Relaxed structures: BaZrO3

The amount of Fe in BaZrO3 was varied, by putting it in place of one Zr atom in cells of 35 and 20 atoms. In each cell the atoms and the lattice relaxed.

Fe substituting for Zr in BaZrO3 (Pm-3m), 25% Fe, spin-polarized, relaxed in PBE (VASP):
{"group": "Im-3m", "cell": {"a": 8.334}, "sites": [["Ba", "8c", 0.25, 0.25, 0.25], ["Fe", "2a", 0, 0, 0], ["O", "12d", 0, 0.25, 0.5], ["O", "12e", 0, 0, 0.2427], ["Zr", "6b", 0, 0, 0.5]]}
